Relaxed structures: W3Ag

Biaxial strain was applied to W3Ag in the (001) plane. Positive strain is tensile. Indices refer to the conventional cell of the ordered crystal (P2/m). On the cubic axes of the simpler crystal in which Ag and W aren't told apart, (001) is of the type {211}. The atoms and the rest of the lattice relaxed, so that the only stress is the imposed one.

W3Ag (P2/m), -0.5% biaxial strain in the (001) plane, relaxed in PBE (VASP):
{"group": "P2/m", "cell": {"a": 2.687, "b": 4.528, "c": 5.496, "beta": 101.35}, "sites": [["Ag", "1f", 0, 0.5, 0.5], ["W", "1e", 0.5, 0.5, 0], ["W", "2m", 0.254, 0, 0.2394]]}

W3Ag (P2/m), +0.5% biaxial strain in the (001) plane, relaxed in PBE (VASP):
{"group": "P2/m", "cell": {"a": 2.714, "b": 4.573, "c": 5.404, "beta": 100.11}, "sites": [["Ag", "1f", 0, 0.5, 0.5], ["W", "1e", 0.5, 0.5, 0], ["W", "2m", 0.2499, 0, 0.2401]]}

W3Ag (P2/m), +1% biaxial strain in the (001) plane, relaxed in PBE (VASP):
{"group": "P2/m", "cell": {"a": 2.728, "b": 4.596, "c": 5.362, "beta": 99.55}, "sites": [["Ag", "1f", 0, 0.5, 0.5], ["W", "1e", 0.5, 0.5, 0], ["W", "2m", 0.2483, 0, 0.2404]]}

W3Ag (P2/m), +1% biaxial strain in the (001) plane, other dimensions held, relaxed in PBE (VASP):
{"group": "P2/m", "cell": {"a": 2.728, "b": 4.596, "c": 5.451, "beta": 100.82}, "sites": [["Ag", "1f", 0, 0.5, 0.5], ["W", "1e", 0.5, 0.5, 0], ["W", "2m", 0.2497, 0, 0.2382]]}
